Relaxed structures: AlSb

A uniaxial stress strained AlSb along [111]. Positive strain is tensile. The atoms and the rest of the lattice relaxed, so that the only stress is the imposed one.

AlSb (F-43m), relaxed in optB88-vdW (VASP):
{"group": "F-43m", "cell": {"a": 6.222}, "sites": [["Al", "4a", 0, 0, 0], ["Sb", "4d", 0.25, 0.25, 0.75]]}

AlSb (F-43m), +0.75% uniaxial strain along [111], relaxed in PBEsol (Quantum ESPRESSO):
{"group": "R3m", "cell": {"a": 4.345, "c": 10.742}, "sites": [["Al", "3a", 0, 0, 0.0005], ["Sb", "3a", 0, 0, 0.2495]]}

AlSb (F-43m), +0.75% uniaxial strain along [111], relaxed in optB88-vdW (VASP):
{"group": "R3m", "cell": {"a": 4.393, "c": 10.857}, "sites": [["Al", "3a", 0, 0, 0.0004], ["Sb", "3a", 0, 0, 0.2496]]}

AlSb (F-43m), +1.5% uniaxial strain along [111], relaxed in PBEsol (Quantum ESPRESSO):
{"group": "R3m", "cell": {"a": 4.338, "c": 10.822}, "sites": [["Al", "3a", 0, 0, 0.0009], ["Sb", "3a", 0, 0, 0.2491]]}

AlSb (F-43m), +1.5% uniaxial strain along [111], relaxed in optB88-vdW (VASP):
{"group": "R3m", "cell": {"a": 4.386, "c": 10.938}, "sites": [["Al", "3a", 0, 0, 0.9992], ["Sb", "3a", 0, 0, 0.7508]]}

AlSb (F-43m), +2.25% uniaxial strain along [111], relaxed in PBEsol (Quantum ESPRESSO):
{"group": "R3m", "cell": {"a": 4.332, "c": 10.902}, "sites": [["Al", "3a", 0, 0, 0.9987], ["Sb", "3a", 0, 0, 0.7513]]}

AlSb (F-43m), +2.25% uniaxial strain along [111], relaxed in optB88-vdW (VASP):
{"group": "R3m", "cell": {"a": 4.38, "c": 11.019}, "sites": [["Al", "3a", 0, 0, 0.0012], ["Sb", "3a", 0, 0, 0.2488]]}

AlSb (F-43m), +2.25% uniaxial strain along [111], other dimensions held, relaxed in PBEsol (Quantum ESPRESSO):
{"group": "R3m", "cell": {"a": 4.353, "c": 10.902}, "sites": [["Al", "3a", 0, 0, 0.999], ["Sb", "3a", 0, 0, 0.751]]}

AlSb (F-43m), +2.25% uniaxial strain along [111], other dimensions held, relaxed in optB88-vdW (VASP):
{"group": "R3m", "cell": {"a": 4.399, "c": 11.019}, "sites": [["Al", "3a", 0, 0, 0.999], ["Sb", "3a", 0, 0, 0.751]]}
